Relaxed structures: Sc3Al2N5

In Sc3Al2N5, every Al atom was replaced by Ga or In. Each began in the structure of Sc3Al2N5, and the atoms and the lattice relaxed within its symmetry.

Sc3Ga2N5 (C2/m), relaxed in PBE:
{"group": "C2/m", "cell": {"a": 9.775, "b": 4.481, "c": 6.857, "beta": 133.53}, "sites": [["Ga", "4i", 0.1992, 0, 0.5975], ["N", "2b", 0, 0.5, 0], ["N", "4i", 0.1018, 0, 0.7951], ["N", "4i", 0.2028, 0.5, 0.5933], ["Sc", "2a", 0, 0, 0], ["Sc", "4i", 0.0978, 0.5, 0.796]]}

Sc3In2N5 (C2/m), relaxed in PBE:
{"group": "C2/m", "cell": {"a": 10.275, "b": 4.592, "c": 7.244, "beta": 134.82}, "sites": [["In", "4i", 0.1992, 0, 0.7983], ["N", "2b", 0, 0.5, 0], ["N", "4i", 0.1047, 0, 0.391], ["N", "4i", 0.1951, 0.5, 0.7891], ["Sc", "2a", 0, 0, 0], ["Sc", "4i", 0.0999, 0.5, 0.3985]]}

Sc3Ga2N5 (C2/m), held on the lattice of Sc3Al2N5, relaxed in PBE:
{"group": "C2/m", "cell": {"a": 9.627, "b": 4.415, "c": 6.791, "beta": 133.93}, "sites": [["Ga", "4i", 0.1993, 0, 0.5979], ["N", "2b", 0, 0.5, 0], ["N", "4i", 0.1006, 0, 0.7938], ["N", "4i", 0.2027, 0.5, 0.5936], ["Sc", "2a", 0, 0, 0], ["Sc", "4i", 0.098, 0.5, 0.7958]]}
